Relaxed structures: ZrAl3

In ZrAl3, one Al atom in 24 (site 3 of 3) was replaced by Zn, Cd or Sn. All runs used one cell of 32 atoms, in which the atoms and the lattice relaxed.

ZrAl3 (C2/m), relaxed in PBE (VASP):
{"group": "C2/m", "cell": {"a": 5.675, "b": 5.676, "c": 9.129, "beta": 108.1}, "sites": [["Al", "4e", 0.25, 0.25, 0], ["Al", "4h", 0, 0.2501, 0.5], ["Al", "4i", 0.125, 0.5, 0.25], ["Zr", "4i", 0.1189, 0, 0.2377]]}

Zn substituting for Al (site 3 of 3) in ZrAl3 (C2/m), 1 in 24, relaxed in PBE (VASP):
32
Lattice="0.0011 -8.034 -0.0014 8.034 -0.0011 0.0014 -2.0067 -2.0067 8.6566" pbc="T T T"
Zr -0.002 -8.037 2.046
Zr 4.018 -8.037 2.044
Zr -0.002 -4.017 2.044
Zr 4.017 -4.018 2.045
Al 2.011 -6.024 2.173
Al 6.024 -6.025 2.168
Al 2.01 -2.011 2.168
Al 6.024 -2.011 2.18
Al 2.017 -8.036 4.325
Al 6.024 -8.034 4.327
Al 0 -6.019 4.325
Al 4.018 -6.011 4.341
Al 2.024 -4.017 4.341
Al 6.015 -4.019 4.343
Al 0.001 -2.011 4.327
Al 4.016 -2.02 4.343
Al 0.003 -8.032 6.484
Al 4.02 -8.033 6.485
Al 0.002 -4.015 6.485
Zr 2.005 -6.03 6.599
Zr 6.036 -6.031 6.6
Zn 4.02 -4.015 6.557
Zr 2.005 -1.999 6.6
Zr 6.036 -1.999 6.601
Al 0.003 -10.039 8.65
Al -2.004 -8.032 8.65
Al 2.009 -8.033 8.649
Al 0.002 -6.027 8.649
Al 4.02 -6.027 8.645
Al -2.004 -4.015 8.645
Al 2.008 -4.015 8.645
Al 4.019 -2.005 8.647

Cd substituting for Al (site 3 of 3) in ZrAl3 (C2/m), 1 in 24, relaxed in PBE (VASP):
32
Lattice="0.0013 -8.0759 -0.0013 8.0759 -0.0013 0.0013 -2.0172 -2.0172 8.6703" pbc="T T T"
Al 2.02 -8.066 0.006
Al 0.011 -6.057 0.006
Al 4.029 -6.058 0.007
Al 2.019 -4.048 0.007
Zr -0.003 -8.08 2.048
Zr 4.04 -8.08 2.047
Zr -0.003 -4.037 2.047
Zr 4.039 -4.038 2.051
Al 2.02 -6.057 2.182
Al 6.057 -6.058 2.178
Al 2.019 -2.02 2.178
Al 6.056 -2.021 2.167
Al 2.021 -8.078 4.332
Al 6.061 -8.079 4.332
Al 0 -6.056 4.332
Al 4.039 -6.071 4.327
Al 2.006 -4.038 4.327
Al 6.075 -4.039 4.328
Al -0.001 -2.016 4.332
Al 4.039 -2.002 4.328
Al 0.004 -8.073 6.501
Al 4.041 -8.075 6.5
Al 0.003 -4.037 6.5
Cd 4.041 -4.036 6.521
Zr 1.98 -6.097 6.616
Zr 6.103 -6.098 6.616
Zr 1.98 -1.974 6.616
Zr 6.103 -1.974 6.617
Al 4.041 -10.06 8.667
Al 4.04 -6.09 8.668
Al -1.983 -4.036 8.667
Al 1.987 -4.037 8.668

Sn substituting for Al (site 3 of 3) in ZrAl3 (C2/m), 1 in 24, relaxed in PBE (VASP):
32
Lattice="0 -8.0649 0 8.0649 0 0 -2.0163 -2.0163 8.7122" pbc="T T T"
Al 2.015 -8.052 0.006
Al 6.05 -8.009 0.035
Al 0.013 -6.05 0.006
Al 4.019 -6.048 0.009
Al 6.047 -4.089 0.038
Al 2.017 -4.046 0.009
Al 0.056 -2.015 0.035
Al 3.976 -2.018 0.038
Zr 0.003 -8.061 2.075
Zr 4.032 -8.062 2.071
Zr 0.003 -4.033 2.071
Zr 4.032 -4.033 2.085
Al 6.052 -2.013 2.146
Al 2.014 -6.051 2.168
Al 6.052 -6.051 2.193
Al 2.014 -2.013 2.193
Al 4.031 -6.089 4.311
Al 1.976 -4.034 4.311
Al 6.087 -4.026 4.309
Al 4.039 -1.978 4.309
Al 2.006 -8.062 4.353
Al 6.058 -8.067 4.351
Al 0.002 -6.059 4.353
Al -0.002 -2.007 4.351
Al -0.001 -8.066 6.523
Al 4.031 -8.066 6.532
Al -0.001 -4.033 6.532
Zr 1.993 -6.072 6.642
Zr 6.068 -6.072 6.643
Sn 4.031 -4.034 6.566
Zr 1.993 -1.997 6.643
Zr 6.068 -1.996 6.642
